Relaxed structures: WRh7

In WRh7, every Rh atom was replaced by Cu or Au. Each began in the structure of WRh7, and the atoms and the lattice relaxed within its symmetry.

WRh7 (Fm-3m), relaxed in PBEsol (VASP):
{"group": "Fm-3m", "cell": {"a": 7.598}, "sites": [["Rh", "4b", 0, 0, 0.5], ["Rh", "24d", 0, 0.25, 0.25], ["W", "4a", 0, 0, 0]]}

WRh7 (Fm-3m), relaxed in r2SCAN+rVV10 (VASP):
{"group": "Fm-3m", "cell": {"a": 7.619}, "sites": [["Rh", "4b", 0, 0, 0.5], ["Rh", "24d", 0, 0.25, 0.25], ["W", "4a", 0, 0, 0]]}

WRh7 (Fm-3m), relaxed in mBEEF (VASP):
{"group": "Fm-3m", "cell": {"a": 7.588}, "sites": [["Rh", "4b", 0, 0, 0.5], ["Rh", "24d", 0, 0.25, 0.25], ["W", "4a", 0, 0, 0]]}

WCu7 (Fm-3m), relaxed in r2SCAN+rVV10 (VASP):
{"group": "Fm-3m", "cell": {"a": 7.293}, "sites": [["Cu", "4b", 0, 0, 0.5], ["Cu", "24d", 0, 0.25, 0.25], ["W", "4a", 0, 0, 0]]}

WCu7 (Fm-3m), relaxed in mBEEF (VASP):
{"group": "Fm-3m", "cell": {"a": 7.29}, "sites": [["Cu", "4b", 0, 0, 0.5], ["Cu", "24d", 0, 0.25, 0.25], ["W", "4a", 0, 0, 0]]}

WAu7 (Fm-3m), relaxed in r2SCAN (VASP):
{"group": "Fm-3m", "cell": {"a": 8.218}, "sites": [["Au", "4b", 0, 0, 0.5], ["Au", "24d", 0, 0.25, 0.25], ["W", "4a", 0, 0, 0]]}

WAu7 (Fm-3m), relaxed in PBEsol (VASP):
{"group": "Fm-3m", "cell": {"a": 8.137}, "sites": [["Au", "4b", 0, 0, 0.5], ["Au", "24d", 0, 0.25, 0.25], ["W", "4a", 0, 0, 0]]}

WAu7 (Fm-3m), relaxed in mBEEF (VASP):
{"group": "Fm-3m", "cell": {"a": 8.114}, "sites": [["Au", "4b", 0, 0, 0.5], ["Au", "24d", 0, 0.25, 0.25], ["W", "4a", 0, 0, 0]]}

WCu7 (Fm-3m), held on the lattice of WRh7, spin-polarized, relaxed in r2SCAN (VASP):
{"group": "Fm-3m", "cell": {"a": 7.645}, "sites": [["Cu", "4b", 0, 0, 0.5], ["Cu", "24d", 0, 0.25, 0.25], ["W", "4a", 0, 0, 0]]}

WCu7 (Fm-3m), held on the lattice of WRh7, spin-polarized, relaxed in PBEsol (VASP):
{"group": "Fm-3m", "cell": {"a": 7.598}, "sites": [["Cu", "4b", 0, 0, 0.5], ["Cu", "24d", 0, 0.25, 0.25], ["W", "4a", 0, 0, 0]]}

WCu7 (Fm-3m), held on the lattice of WRh7, spin-polarized, relaxed in mBEEF (VASP):
{"group": "Fm-3m", "cell": {"a": 7.588}, "sites": [["Cu", "4b", 0, 0, 0.5], ["Cu", "24d", 0, 0.25, 0.25], ["W", "4a", 0, 0, 0]]}
